Computed properties of Li3Al2GaO6 (Cm)

Li3Al2GaO6 was built from CuAlO2 (R3m; itself made from ZnO by substitution) by replacing Cu by Li, then replacing 33.3% of the Al by Ga in an ordered pattern.

Method
The geometry is from r2SCAN (our DFT code, 500 eV cutoff) under symmetry constraints. Single-point runs followed with G0W0@HSE06 (VASP). Values from PBEsol (our DFT code) follow a separate relaxation.

Computing times, on virtual CPUs of a shared Intel Xeon server
Method | k-points | One run
r2SCAN (our DFT code) | 6×6×5 | 2.4 min on 2 CPUs
PBEsol (our DFT code) | 6×6×5 | 2.6 min on 1 CPU
r2SCAN+D3(BJ) (our DFT code) | 6×6×5 | 2 min on 1 CPU
MS-PBEl (VASP) | 6×6×5 | not given
HSE06 (our DFT code) | 3×3×3 | 3.2 min on 1 CPU
DD-RSH-CAM (VASP) | 3×3×3 | not given
G0W0@HSE06 (VASP) | 3×3×2 | not given
evGW@r2SCAN (VASP) | 3×3×2 | not given
RPA@r2SCAN (VASP) | n/a | not given
One run is the wall time to compute the 12-atom cell from scratch, at fixed geometry with those k-points, plus any analysis of its bands, orbitals and charges, which differs between methods. One run of DD-RSH-CAM (VASP) leaves out the run for its permittivity. The RPA's time for a cell covers about twenty starts of its program, on the primitive cell and several k-meshes, which count as one run.

The G0W0@HSE06 gap is rough, as its basis and k-mesh aren't fully converged.

Properties
Band gap (eV): r2SCAN gives 2.17, G0W0@HSE06 gives 4.54, PBEsol gives 1.52
Formation energy (eV/atom): r2SCAN gives −2.459, PBEsol gives −2.294
Volume per atom (Å³): r2SCAN gives 10.24, PBEsol gives 10.31
Mean static permittivity: r2SCAN gives 8.2, PBEsol gives 9.2

In r2SCAN the gap is direct in this ordered cell; the valence edge is mainly O p. evGW@r2SCAN tends to overestimate gaps. The self-consistent evGW@r2SCAN in the program VASP gives a band gap of 4.89 eV. The cohesive energies that follow leave out zero-point motion and spin-orbit coupling. Auxiliary-field quantum Monte Carlo (AFQMC, in our DFT code with VASP) gives a cohesive energy of 5.13 ± 0.07 eV/atom at the r2SCAN geometry, while PBEsol gives 5.29, r2SCAN gives 5.09, Hartree-Fock gives 3.45 and the RPA on Hartree-Fock's orbitals gives 4.78.

Stability
At 0 K, r2SCAN finds no imaginary vibration at the zone centre. The RPA's numerical error is about 5 meV per atom in a crystal with a clear gap and 15 in one without, or at times three times that, so it doesn't resolve smaller differences. In RPA@r2SCAN (VASP), at the r2SCAN geometry, this crystal's formation energy from the elements is −2.524 eV/atom, and its energy of mixing from LiAlO2 and LiGaO2 in the R3m structure is −0.6 meV/atom.

Structure
data_Li3Al2GaO6
_symmetry_space_group_name_H-M 'Cm'
_symmetry_Int_Tables_number 8
_cell_length_a 5.269
_cell_length_b 9.124
_cell_length_c 5.407
_cell_angle_alpha 90
_cell_angle_beta 109
_cell_angle_gamma 90
loop_
_atom_site_label
_atom_site_fract_x
_atom_site_fract_y
_atom_site_fract_z
O1 0.3857 0.3334 0.156
O2 0.3739 0 0.123
O3 0.3649 0.172 0.6084
O4 0.8783 0 0.6081
Ga1 0.4873 0 0.464
Al1 0.4948 0.3335 0.4837
Li1 0.9975 0 0.0192
Li2 0.0111 0.3294 0.0198